Cubic Mg4Al6O12S from first principles

This crystal was built from Cd4Al6O12S (I-43m) by replacing Cd by Mg.

VASP relaxed the cell in PBE, with PBE PAW potentials (O, Mg, Al, S), a 520 eV cutoff, Gaussian smearing of 0.02 eV. That geometry also served for the hybrid PBE0@PBE (GPAW). A copy was also relaxed with the machine-learned potential SevenNet-l3i5+D3(BJ).

Computing times, on virtual CPUs of a shared server
Method | k-points | One run
PBE (VASP) | 3×3×3 | not given
r2SCAN (VASP) | 3×3×3 | not given
PBE0@PBE (GPAW) | 2×2×2 | 2.2 min on 6 CPUs
SevenNet-l3i5+D3(BJ) | n/a | 1.3 s on 1 CPU
One run is the wall time to compute the 23-atom cell from scratch, at fixed geometry with those k-points, plus any analysis of its bands, orbitals and charges, which differs between methods.

The formation energy's elemental references include the S8 molecule.

The crystal is cubic (I-43m). Its primitive cell in POSCAR format:
Mg4Al6O12S
1.0
-4.3098 4.3098 4.3098
4.3098 -4.3098 4.3098
4.3098 4.3098 -4.3098
O Al S Mg
12 6 1 4
Direct
0 0.5328 0.2594
0.4672 0.4672 0.7266
0 0.2594 0.5328
0.2594 0 0.5328
0.7406 0.2734 0.7406
0.2734 0.7406 0.7406
0.7406 0.7406 0.2734
0.5328 0.2594 0
0.2594 0.5328 0
0.4672 0.7266 0.4672
0.5328 0 0.2594
0.7266 0.4672 0.4672
0.25 0.5 0.75
0.75 0.5 0.25
0.25 0.75 0.5
0.75 0.25 0.5
0.5 0.25 0.75
0.5 0.75 0.25
0 0 0
0 0.3387 0
0.3387 0 0
0.6613 0.6613 0.6613
0 0 0.3387

Property | PBE | PBE0@PBE | SevenNet-l3i5+D3(BJ)
Band gap (eV) | 4.08 | 6.03 | n/a
Formation energy (eV/atom) | −2.842 | n/a | −2.855
Volume per atom (Å³) | 13.92 | n/a | 13.75
Mean static permittivity | 5.6 | n/a | n/a

In PBE the gap is direct; the valence edge is mainly S p and O p.

At 0 K, PBE finds no imaginary vibration at the zone centre.